Relaxed structures: Sn3ZnO4

Biaxial strain was applied to Sn3ZnO4 in the (001) plane. Positive strain is tensile. Indices refer to the conventional cell of the ordered crystal (Amm2). The atoms and the rest of the lattice relaxed, so that the only stress is the imposed one.

Sn3ZnO4 (Amm2), relaxed in HSE06+D3 (VASP):
{"group": "Amm2", "cell": {"a": 3.88, "b": 7.419, "c": 9.671}, "sites": [["O", "2b", 0.5, 0, 0.2234], ["O", "2b", 0.5, 0, 0.7561], ["O", "4d", 0, 0.2399, 0.246], ["Sn", "2a", 0, 0, 0.1147], ["Sn", "4e", 0.5, 0.2383, 0.3586], ["Zn", "2a", 0, 0, 0.6966]]}

Sn3ZnO4 (Amm2), relaxed in r2SCAN+D3(BJ) (our DFT code):
{"group": "Amm2", "cell": {"a": 3.877, "b": 7.417, "c": 9.545}, "sites": [["O", "2b", 0.5, 0, 0.2231], ["O", "2b", 0.5, 0, 0.7557], ["O", "4d", 0, 0.2409, 0.2457], ["Sn", "2a", 0, 0, 0.1129], ["Sn", "4e", 0.5, 0.2383, 0.3601], ["Zn", "2a", 0, 0, 0.6967]]}

Sn3ZnO4 (Amm2), -1% biaxial strain in the (001) plane, relaxed in HSE06+D3 (VASP):
{"group": "Amm2", "cell": {"a": 3.841, "b": 7.346, "c": 9.713}, "sites": [["O", "2b", 0.5, 0, 0.2231], ["O", "2b", 0.5, 0, 0.7572], ["O", "4d", 0, 0.2394, 0.2464], ["Sn", "2a", 0, 0, 0.1141], ["Sn", "4e", 0.5, 0.2378, 0.3596], ["Zn", "2a", 0, 0, 0.6936]]}

Sn3ZnO4 (Amm2), -1% biaxial strain in the (001) plane, relaxed in rVV10 (our DFT code):
{"group": "Amm2", "cell": {"a": 3.964, "b": 7.473, "c": 9.851}, "sites": [["O", "2b", 0.5, 0, 0.2227], ["O", "2b", 0.5, 0, 0.7526], ["O", "4d", 0, 0.2417, 0.2476], ["Sn", "2a", 0, 0, 0.114], ["Sn", "4e", 0.5, 0.2382, 0.3601], ["Zn", "2a", 0, 0, 0.6952]]}

Sn3ZnO4 (Amm2), -1% biaxial strain in the (001) plane, relaxed in r2SCAN+D3(BJ) (our DFT code):
{"group": "Amm2", "cell": {"a": 3.839, "b": 7.342, "c": 9.594}, "sites": [["O", "2b", 0.5, 0, 0.2225], ["O", "2b", 0.5, 0, 0.7568], ["O", "4d", 0, 0.2404, 0.2461], ["Sn", "2a", 0, 0, 0.1123], ["Sn", "4e", 0.5, 0.2377, 0.3611], ["Zn", "2a", 0, 0, 0.6939]]}

Sn3ZnO4 (Amm2), -2% biaxial strain in the (001) plane, relaxed in HSE06+D3 (VASP):
{"group": "Amm2", "cell": {"a": 3.802, "b": 7.272, "c": 9.745}, "sites": [["O", "2b", 0.5, 0, 0.2225], ["O", "2b", 0.5, 0, 0.7585], ["O", "4d", 0, 0.239, 0.2468], ["Sn", "2a", 0, 0, 0.1134], ["Sn", "4e", 0.5, 0.2373, 0.3607], ["Zn", "2a", 0, 0, 0.6906]]}

Sn3ZnO4 (Amm2), -2% biaxial strain in the (001) plane, relaxed in rVV10 (our DFT code):
{"group": "Amm2", "cell": {"a": 3.924, "b": 7.397, "c": 9.924}, "sites": [["O", "2b", 0.5, 0, 0.2219], ["O", "2b", 0.5, 0, 0.7539], ["O", "4d", 0, 0.2409, 0.248], ["Sn", "2a", 0, 0, 0.1135], ["Sn", "4e", 0.5, 0.2374, 0.3608], ["Zn", "2a", 0, 0, 0.6931]]}

Sn3ZnO4 (Amm2), -2% biaxial strain in the (001) plane, relaxed in r2SCAN+D3(BJ) (our DFT code):
{"group": "Amm2", "cell": {"a": 3.8, "b": 7.267, "c": 9.636}, "sites": [["O", "2b", 0.5, 0, 0.2221], ["O", "2b", 0.5, 0, 0.7579], ["O", "4d", 0, 0.2399, 0.2466], ["Sn", "2a", 0, 0, 0.1118], ["Sn", "4e", 0.5, 0.2372, 0.3621], ["Zn", "2a", 0, 0, 0.6909]]}

Sn3ZnO4 (Amm2), -3% biaxial strain in the (001) plane, relaxed in HSE06+D3 (VASP):
{"group": "Amm2", "cell": {"a": 3.763, "b": 7.198, "c": 9.774}, "sites": [["O", "2b", 0.5, 0, 0.2221], ["O", "2b", 0.5, 0, 0.7595], ["O", "4d", 0, 0.2387, 0.2472], ["Sn", "2a", 0, 0, 0.1128], ["Sn", "4e", 0.5, 0.237, 0.3618], ["Zn", "2a", 0, 0, 0.6874]]}

Sn3ZnO4 (Amm2), -3% biaxial strain in the (001) plane, relaxed in rVV10 (our DFT code):
{"group": "Amm2", "cell": {"a": 3.884, "b": 7.322, "c": 9.995}, "sites": [["O", "2b", 0.5, 0, 0.2211], ["O", "2b", 0.5, 0, 0.7552], ["O", "4d", 0, 0.2401, 0.2484], ["Sn", "2a", 0, 0, 0.113], ["Sn", "4e", 0.5, 0.2366, 0.3614], ["Zn", "2a", 0, 0, 0.6911]]}

Sn3ZnO4 (Amm2), -3% biaxial strain in the (001) plane, relaxed in r2SCAN+D3(BJ) (our DFT code):
{"group": "Amm2", "cell": {"a": 3.761, "b": 7.193, "c": 9.671}, "sites": [["O", "2b", 0.5, 0, 0.2215], ["O", "2b", 0.5, 0, 0.7589], ["O", "4d", 0, 0.2395, 0.2471], ["Sn", "2a", 0, 0, 0.1112], ["Sn", "4e", 0.5, 0.2368, 0.3632], ["Zn", "2a", 0, 0, 0.6879]]}

Sn3ZnO4 (Amm2), -3% biaxial strain in the (001) plane, other dimensions held, relaxed in HSE06+D3 (VASP):
{"group": "Amm2", "cell": {"a": 3.763, "b": 7.198, "c": 9.67}, "sites": [["O", "2b", 0.5, 0, 0.2224], ["O", "2b", 0.5, 0, 0.7589], ["O", "4d", 0, 0.2388, 0.2474], ["Sn", "2a", 0, 0, 0.1121], ["Sn", "4e", 0.5, 0.2375, 0.3629], ["Zn", "2a", 0, 0, 0.686]]}

Sn3ZnO4 (Amm2), -3% biaxial strain in the (001) plane, other dimensions held, relaxed in rVV10 (our DFT code):
{"group": "Amm2", "cell": {"a": 3.884, "b": 7.322, "c": 9.762}, "sites": [["O", "2b", 0.5, 0, 0.2216], ["O", "2b", 0.5, 0, 0.7537], ["O", "4d", 0, 0.2403, 0.2488], ["Sn", "2a", 0, 0, 0.1112], ["Sn", "4e", 0.5, 0.2374, 0.3638], ["Zn", "2a", 0, 0, 0.6884]]}

Sn3ZnO4 (Amm2), -3% biaxial strain in the (001) plane, other dimensions held, relaxed in r2SCAN+D3(BJ) (our DFT code):
{"group": "Amm2", "cell": {"a": 3.761, "b": 7.193, "c": 9.548}, "sites": [["O", "2b", 0.5, 0, 0.2219], ["O", "2b", 0.5, 0, 0.7581], ["O", "4d", 0, 0.2396, 0.2473], ["Sn", "2a", 0, 0, 0.1103], ["Sn", "4e", 0.5, 0.2374, 0.3645], ["Zn", "2a", 0, 0, 0.6862]]}
